Relaxed structures: BaLaAg10

In BaLaAg10, every Ag atom was replaced by Li, Cd or Au. Each began in the structure of BaLaAg10, and the atoms and the lattice relaxed within its symmetry.

BaLaLi10 (Pmmm), held on the lattice of BaLaAg10, relaxed in PBEsol (VASP):
{"group": "Pmmm", "cell": {"a": 4.682, "b": 6.949, "c": 8.014}, "sites": [["Ba", "1h", 0.5, 0.5, 0.5], ["La", "1e", 0, 0.5, 0], ["Li", "1a", 0, 0, 0], ["Li", "1d", 0.5, 0, 0.5], ["Li", "4u", 0, 0.1796, 0.3284], ["Li", "4v", 0.5, 0.1865, 0.1623]]}
